Relaxed structures: Pb4S3Te

In Pb4S3Te, a fraction x of the S atoms was replaced by Se. Every composition used one cell of 8 atoms with 3 of these sites, and the atoms and the lattice relaxed.

Pb4S3Te (C2/m), relaxed in vdW-DF3-opt2 (Quantum ESPRESSO):
{"group": "C2/m", "cell": {"a": 14.315, "b": 4.313, "c": 7.452, "beta": 99.84}, "sites": [["Pb", "4i", 0.1262, 0, 0.3921], ["Pb", "4i", 0.1366, 0.5, 0.8629], ["S", "2d", 0, 0.5, 0.5], ["S", "4i", 0.2406, 0.5, 0.248], ["Te", "2a", 0, 0, 0]]}

Pb4S3Te (C2/m), relaxed in r2SCAN+rVV10+SOC (our DFT code):
{"group": "C2/m", "cell": {"a": 14.244, "b": 4.29, "c": 7.398, "beta": 99.72}, "sites": [["Pb", "4i", 0.1257, 0, 0.3919], ["Pb", "4i", 0.137, 0.5, 0.8637], ["S", "2d", 0, 0.5, 0.5], ["S", "4i", 0.2404, 0.5, 0.2475], ["Te", "2a", 0, 0, 0]]}

Pb4S3Te (C2/m), relaxed in HSEsol (our DFT code):
{"group": "C2/m", "cell": {"a": 14.173, "b": 4.264, "c": 7.364, "beta": 99.77}, "sites": [["Pb", "4i", 0.1258, 0, 0.3916], ["Pb", "4i", 0.1369, 0.5, 0.864], ["S", "2d", 0, 0.5, 0.5], ["S", "4i", 0.2403, 0.5, 0.2471], ["Te", "2a", 0, 0, 0]]}

Pb4S3Te (C2/m), relaxed in LDA (CP2K):
{"group": "C2/m", "cell": {"a": 13.959, "b": 4.207, "c": 7.255, "beta": 99.75}, "sites": [["Pb", "4i", 0.1262, 0, 0.3923], ["Pb", "4i", 0.1368, 0.5, 0.8629], ["S", "2d", 0, 0.5, 0.5], ["S", "4i", 0.2398, 0.5, 0.2473], ["Te", "2a", 0, 0, 0]]}

Pb4SeS2Te (C2/m), relaxed in HSE06 (our DFT code):
{"group": "C2/m", "cell": {"a": 14.443, "b": 4.35, "c": 7.53, "beta": 99.94}, "sites": [["Pb", "4i", 0.1301, 0, 0.3864], ["Pb", "4i", 0.137, 0.5, 0.87], ["S", "4i", 0.2444, 0.5, 0.2483], ["Se", "2d", 0, 0.5, 0.5], ["Te", "2a", 0, 0, 0]]}

Pb4SeS2Te (C2/m), relaxed in vdW-DF3-opt2 (Quantum ESPRESSO):
{"group": "C2/m", "cell": {"a": 14.414, "b": 4.347, "c": 7.521, "beta": 99.95}, "sites": [["Pb", "4i", 0.1304, 0, 0.3874], ["Pb", "4i", 0.1371, 0.5, 0.8689], ["S", "4i", 0.2439, 0.5, 0.2485], ["Se", "2d", 0, 0.5, 0.5], ["Te", "2a", 0, 0, 0]]}

Pb4SeS2Te (C2/m), relaxed in r2SCAN+rVV10+SOC (our DFT code):
{"group": "C2/m", "cell": {"a": 14.329, "b": 4.326, "c": 7.48, "beta": 99.93}, "sites": [["Pb", "4i", 0.1304, 0, 0.3871], ["Pb", "4i", 0.1372, 0.5, 0.8692], ["S", "4i", 0.244, 0.5, 0.2484], ["Se", "2d", 0, 0.5, 0.5], ["Te", "2a", 0, 0, 0]]}

Pb4SeS2Te (C2/m), relaxed in HSEsol (our DFT code):
{"group": "C2/m", "cell": {"a": 14.268, "b": 4.3, "c": 7.438, "beta": 99.93}, "sites": [["Pb", "4i", 0.1303, 0, 0.3868], ["Pb", "4i", 0.1371, 0.5, 0.8696], ["S", "4i", 0.2439, 0.5, 0.248], ["Se", "2d", 0, 0.5, 0.5], ["Te", "2a", 0, 0, 0]]}

Pb4Se2STe (Cm), relaxed in vdW-DF3-opt2 (Quantum ESPRESSO):
{"group": "Cm", "cell": {"a": 14.531, "b": 4.381, "c": 7.579, "beta": 99.95}, "sites": [["Pb", "2a", 0.1298, 0, 0.3811], ["Pb", "2a", 0.1334, 0.5, 0.8744], ["Pb", "2a", 0.3639, 0, 0.1387], ["Pb", "2a", 0.3735, 0.5, 0.6072], ["S", "2a", 0.2437, 0.5, 0.2481], ["Se", "2a", 0.0032, 0.5, 0.5003], ["Se", "2a", 0.2563, 0, 0.7511], ["Te", "2a", 0.4963, 0.5, 0.999]]}

Pb4Se2STe (Cm), relaxed in r2SCAN+rVV10+SOC (our DFT code):
{"group": "Cm", "cell": {"a": 14.488, "b": 4.361, "c": 7.536, "beta": 99.7}, "sites": [["Pb", "2a", 0.1319, 0, 0.3825], ["Pb", "2a", 0.1375, 0.5, 0.8821], ["Pb", "2a", 0.3677, 0, 0.1432], ["Pb", "2a", 0.3762, 0.5, 0.6106], ["S", "2a", 0.2401, 0.5, 0.2438], ["Se", "2a", 0, 0.5, 0.4957], ["Se", "2a", 0.2528, 0, 0.7465], ["Te", "2a", 0.4938, 0.5, 0.9956]]}

Pb4Se3Te (C2/m), relaxed in HSE06 (our DFT code):
{"group": "C2/m", "cell": {"a": 14.682, "b": 4.423, "c": 7.658, "beta": 99.97}, "sites": [["Pb", "4i", 0.1258, 0, 0.3854], ["Pb", "4i", 0.1321, 0.5, 0.8675], ["Se", "2d", 0, 0.5, 0.5], ["Se", "4i", 0.2442, 0.5, 0.2487], ["Te", "2a", 0, 0, 0]]}

Pb4Se3Te (C2/m), relaxed in r2SCAN (our DFT code):
{"group": "C2/m", "cell": {"a": 14.702, "b": 4.431, "c": 7.667, "beta": 99.95}, "sites": [["Pb", "4i", 0.1258, 0, 0.3857], ["Pb", "4i", 0.1322, 0.5, 0.8672], ["Se", "2d", 0, 0.5, 0.5], ["Se", "4i", 0.2441, 0.5, 0.2488], ["Te", "2a", 0, 0, 0]]}

Pb4Se3Te (C2/m), relaxed in vdW-DF3-opt2 (Quantum ESPRESSO):
{"group": "C2/m", "cell": {"a": 14.647, "b": 4.415, "c": 7.64, "beta": 99.97}, "sites": [["Pb", "4i", 0.126, 0, 0.3865], ["Pb", "4i", 0.1323, 0.5, 0.8665], ["Se", "2d", 0, 0.5, 0.5], ["Se", "4i", 0.2436, 0.5, 0.2486], ["Te", "2a", 0, 0, 0]]}

Pb4Se3Te (C2/m), relaxed in r2SCAN+rVV10+SOC (our DFT code):
{"group": "C2/m", "cell": {"a": 14.577, "b": 4.395, "c": 7.6, "beta": 99.94}, "sites": [["Pb", "4i", 0.1259, 0, 0.3861], ["Pb", "4i", 0.1322, 0.5, 0.8669], ["Se", "2d", 0, 0.5, 0.5], ["Se", "4i", 0.2438, 0.5, 0.2488], ["Te", "2a", 0, 0, 0]]}

Pb4Se3Te (C2/m), relaxed in HSEsol (our DFT code):
{"group": "C2/m", "cell": {"a": 14.51, "b": 4.369, "c": 7.563, "beta": 99.97}, "sites": [["Pb", "4i", 0.1258, 0, 0.3859], ["Pb", "4i", 0.1322, 0.5, 0.8672], ["Se", "2d", 0, 0.5, 0.5], ["Se", "4i", 0.2437, 0.5, 0.2484], ["Te", "2a", 0, 0, 0]]}

Pb4Se3Te (C2/m), relaxed in LDA (CP2K):
{"group": "C2/m", "cell": {"a": 14.289, "b": 4.309, "c": 7.451, "beta": 99.94}, "sites": [["Pb", "4i", 0.1261, 0, 0.3865], ["Pb", "4i", 0.1323, 0.5, 0.8664], ["Se", "2d", 0, 0.5, 0.5], ["Se", "4i", 0.2433, 0.5, 0.2484], ["Te", "2a", 0, 0, 0]]}
